Relaxed structures: PtPdSi2

In PtPdSi2, every Pt atom was replaced by Co, Ni, Ru or Ir. Each began in the structure of PtPdSi2, and the atoms and the lattice relaxed within its symmetry.

NiPdSi2 (Pmn21), held on the lattice of PtPdSi2, relaxed in PBE (VASP):
{"group": "Pmn2_1", "cell": {"a": 3.562, "b": 5.626, "c": 6.072}, "sites": [["Ni", "2a", 0, 0.2475, 0.6993], ["Pd", "2a", 0, 0.7531, 0.8097], ["Si", "2a", 0, 0.432, 0.0735], ["Si", "2a", 0, 0.9262, 0.4175]]}
